Relaxed structures: ZrS

The crystal structure of ZrS was changed from P4/nmm to NiAs type, zinc blende, rocksalt or wurtzite. The composition was held, and the atoms and the lattice relaxed within each structure's symmetry.

ZrS (P4/nmm), relaxed in PBEsol (VASP):
{"group": "P4/nmm", "origin": 2, "cell": {"a": 3.58, "c": 5.404}, "sites": [["S", "2c", 0.25, 0.25, 0.2954], ["Zr", "2c", 0.25, 0.25, 0.8081]]}

ZrS (P4/nmm), relaxed in MS0 (VASP):
{"group": "P4/nmm", "origin": 2, "cell": {"a": 3.596, "c": 5.584}, "sites": [["S", "2c", 0.25, 0.25, 0.297], ["Zr", "2c", 0.25, 0.25, 0.8166]]}

ZrS (P4/nmm), relaxed in HSE06 (VASP):
{"group": "P4/nmm", "origin": 2, "cell": {"a": 3.572, "c": 5.542}, "sites": [["S", "2c", 0.25, 0.25, 0.301], ["Zr", "2c", 0.25, 0.25, 0.8169]]}

ZrS (P63/mmc), relaxed in PBEsol (VASP):
{"group": "P6_3/mmc", "cell": {"a": 3.356, "c": 7.021}, "sites": [["S", "2c", "1/3", "2/3", 0.25], ["Zr", "2a", 0, 0, 0]]}

ZrS (P63/mmc), relaxed in LDA (Quantum ESPRESSO):
{"group": "P6_3/mmc", "cell": {"a": 3.336, "c": 6.963}, "sites": [["S", "2c", "1/3", "2/3", 0.25], ["Zr", "2a", 0, 0, 0]]}

ZrS (P63/mmc), relaxed in MS0 (VASP):
{"group": "P6_3/mmc", "cell": {"a": 3.39, "c": 7.107}, "sites": [["S", "2c", "1/3", "2/3", 0.25], ["Zr", "2a", 0, 0, 0]]}

ZrS (P63/mmc), relaxed in HSE06 (VASP):
{"group": "P6_3/mmc", "cell": {"a": 3.373, "c": 7.043}, "sites": [["S", "2c", "1/3", "2/3", 0.25], ["Zr", "2a", 0, 0, 0]]}

ZrS (F-43m), unstable to distortion according to a learned potential, relaxed in PBEsol (VASP):
{"group": "F-43m", "cell": {"a": 5.686}, "sites": [["S", "4d", 0.25, 0.25, 0.75], ["Zr", "4a", 0, 0, 0]]}

ZrS (F-43m), unstable to distortion according to a learned potential, relaxed in LDA (Quantum ESPRESSO):
{"group": "F-43m", "cell": {"a": 5.642}, "sites": [["S", "4d", 0.25, 0.25, 0.75], ["Zr", "4a", 0, 0, 0]]}

ZrS (F-43m), unstable to distortion according to a learned potential, relaxed in r2SCAN (GPAW):
{"group": "F-43m", "cell": {"a": 5.726}, "sites": [["S", "4d", 0.25, 0.25, 0.75], ["Zr", "4a", 0, 0, 0]]}

ZrS (F-43m), unstable to distortion according to a learned potential, relaxed in MS0 (VASP):
{"group": "F-43m", "cell": {"a": 5.744}, "sites": [["S", "4d", 0.25, 0.25, 0.75], ["Zr", "4a", 0, 0, 0]]}

ZrS (F-43m), unstable to distortion according to a learned potential, relaxed in HSE06 (VASP):
{"group": "F-43m", "cell": {"a": 5.709}, "sites": [["S", "4d", 0.25, 0.25, 0.75], ["Zr", "4a", 0, 0, 0]]}

ZrS (Fm-3m), unstable to distortion according to a learned potential, relaxed in PBEsol (VASP):
{"group": "Fm-3m", "cell": {"a": 5.168}, "sites": [["S", "4b", 0, 0, 0.5], ["Zr", "4a", 0, 0, 0]]}

ZrS (Fm-3m), unstable to distortion according to a learned potential, relaxed in LDA (Quantum ESPRESSO):
{"group": "Fm-3m", "cell": {"a": 5.132}, "sites": [["S", "4b", 0, 0, 0.5], ["Zr", "4a", 0, 0, 0]]}

ZrS (Fm-3m), unstable to distortion according to a learned potential, relaxed in MS0 (VASP):
{"group": "Fm-3m", "cell": {"a": 5.221}, "sites": [["S", "4b", 0, 0, 0.5], ["Zr", "4a", 0, 0, 0]]}

ZrS (Fm-3m), unstable to distortion according to a learned potential, relaxed in HSE06 (VASP):
{"group": "Fm-3m", "cell": {"a": 5.187}, "sites": [["S", "4b", 0, 0, 0.5], ["Zr", "4a", 0, 0, 0]]}

ZrS (P63mc), unstable to distortion according to a learned potential, relaxed in PBEsol (VASP):
{"group": "P6_3mc", "cell": {"a": 3.47, "c": 8.018}, "sites": [["S", "2b", "1/3", "2/3", 0.342], ["Zr", "2b", "1/3", "2/3", 0.034]]}

ZrS (P63mc), unstable to distortion according to a learned potential, relaxed in LDA (Quantum ESPRESSO):
{"group": "P6_3mc", "cell": {"a": 3.443, "c": 7.961}, "sites": [["S", "2b", "1/3", "2/3", 0.342], ["Zr", "2b", "1/3", "2/3", 0.034]]}

ZrS (P63mc), unstable to distortion according to a learned potential, relaxed in r2SCAN (GPAW):
{"group": "P6_3mc", "cell": {"a": 3.546, "c": 7.992}, "sites": [["S", "2b", "1/3", "2/3", 0.3433], ["Zr", "2b", "1/3", "2/3", 0.0327]]}

ZrS (P63mc), unstable to distortion according to a learned potential, relaxed in MS0 (VASP):
{"group": "P6_3mc", "cell": {"a": 3.533, "c": 8.069}, "sites": [["S", "2b", "1/3", "2/3", 0.3426], ["Zr", "2b", "1/3", "2/3", 0.0334]]}

ZrS (P63mc), unstable to distortion according to a learned potential, relaxed in HSE06 (VASP):
{"group": "P6_3mc", "cell": {"a": 3.511, "c": 8.022}, "sites": [["S", "2b", "1/3", "2/3", 0.3423], ["Zr", "2b", "1/3", "2/3", 0.0337]]}
